Relaxed structures: Nb7Co6

A uniaxial stress strained Nb7Co6 along [11-20]. Positive strain is tensile. The atoms and the rest of the lattice relaxed, so that the only stress is the imposed one.

Nb7Co6 (R-3m), +0.5% uniaxial strain along [11-20], relaxed in r2SCAN (VASP):
{"group": "C2/m", "cell": {"a": 8.569, "b": 4.977, "c": 9.064, "beta": 108.39}, "sites": [["Co", "4i", 0.0925, 0, 0.7647], ["Co", "8j", 0.1637, 0.2566, 0.2351], ["Nb", "2a", 0, 0, 0], ["Nb", "4i", 0.0501, 0.5, 0.6501], ["Nb", "4i", 0.1534, 0.5, 0.9607], ["Nb", "4i", 0.166, 0, 0.4979]]}

Nb7Co6 (R-3m), +0.5% uniaxial strain along [11-20], relaxed in PBEsol (VASP):
{"group": "C2/m", "cell": {"a": 8.499, "b": 4.937, "c": 9.025, "beta": 108.32}, "sites": [["Co", "4i", 0.0922, 0, 0.7645], ["Co", "8j", 0.1636, 0.2563, 0.2353], ["Nb", "2a", 0, 0, 0], ["Nb", "4i", 0.05, 0.5, 0.6497], ["Nb", "4i", 0.1533, 0.5, 0.9604], ["Nb", "4i", 0.1661, 0, 0.4982]]}

Nb7Co6 (R-3m), +1% uniaxial strain along [11-20], relaxed in r2SCAN (VASP):
{"group": "C2/m", "cell": {"a": 8.561, "b": 5.002, "c": 9.051, "beta": 108.42}, "sites": [["Co", "4i", 0.0925, 0, 0.7646], ["Co", "8j", 0.1635, 0.2568, 0.2351], ["Nb", "2a", 0, 0, 0], ["Nb", "4i", 0.0501, 0.5, 0.6501], ["Nb", "4i", 0.1532, 0.5, 0.9609], ["Nb", "4i", 0.166, 0, 0.4979]]}

Nb7Co6 (R-3m), +1% uniaxial strain along [11-20], relaxed in PBEsol (VASP):
{"group": "C2/m", "cell": {"a": 8.49, "b": 4.961, "c": 9.012, "beta": 108.35}, "sites": [["Co", "4i", 0.0922, 0, 0.7643], ["Co", "8j", 0.1634, 0.2566, 0.2352], ["Nb", "2a", 0, 0, 0], ["Nb", "4i", 0.0501, 0.5, 0.6498], ["Nb", "4i", 0.1532, 0.5, 0.9606], ["Nb", "4i", 0.1661, 0, 0.4982]]}

Nb7Co6 (R-3m), +1.5% uniaxial strain along [11-20], relaxed in r2SCAN (VASP):
{"group": "C2/m", "cell": {"a": 8.553, "b": 5.027, "c": 9.039, "beta": 108.44}, "sites": [["Co", "4i", 0.0924, 0, 0.7644], ["Co", "8j", 0.1634, 0.257, 0.235], ["Nb", "2a", 0, 0, 0], ["Nb", "4i", 0.0502, 0.5, 0.6502], ["Nb", "4i", 0.1531, 0.5, 0.9612], ["Nb", "4i", 0.166, 0, 0.4979]]}

Nb7Co6 (R-3m), +1.5% uniaxial strain along [11-20], relaxed in PBEsol (VASP):
{"group": "C2/m", "cell": {"a": 8.481, "b": 4.986, "c": 9.0, "beta": 108.38}, "sites": [["Co", "4i", 0.0922, 0, 0.7642], ["Co", "8j", 0.1633, 0.2568, 0.2352], ["Nb", "2a", 0, 0, 0], ["Nb", "4i", 0.0501, 0.5, 0.6498], ["Nb", "4i", 0.1531, 0.5, 0.9609], ["Nb", "4i", 0.1661, 0, 0.4982]]}

Nb7Co6 (R-3m), +1.5% uniaxial strain along [11-20], other dimensions held, relaxed in r2SCAN (VASP):
{"group": "C2/m", "cell": {"a": 8.578, "b": 5.027, "c": 9.077, "beta": 108.36}, "sites": [["Co", "4i", 0.0924, 0, 0.7644], ["Co", "8j", 0.1635, 0.2569, 0.2351], ["Nb", "2a", 0, 0, 0], ["Nb", "4i", 0.0502, 0.5, 0.6504], ["Nb", "4i", 0.1533, 0.5, 0.9613], ["Nb", "4i", 0.166, 0, 0.4979]]}

Nb7Co6 (R-3m), +1.5% uniaxial strain along [11-20], other dimensions held, relaxed in PBEsol (VASP):
{"group": "C2/m", "cell": {"a": 8.508, "b": 4.986, "c": 9.037, "beta": 108.29}, "sites": [["Co", "4i", 0.0921, 0, 0.7642], ["Co", "8j", 0.1634, 0.2566, 0.2352], ["Nb", "2a", 0, 0, 0], ["Nb", "4i", 0.0501, 0.5, 0.65], ["Nb", "4i", 0.1532, 0.5, 0.961], ["Nb", "4i", 0.1661, 0, 0.4982]]}
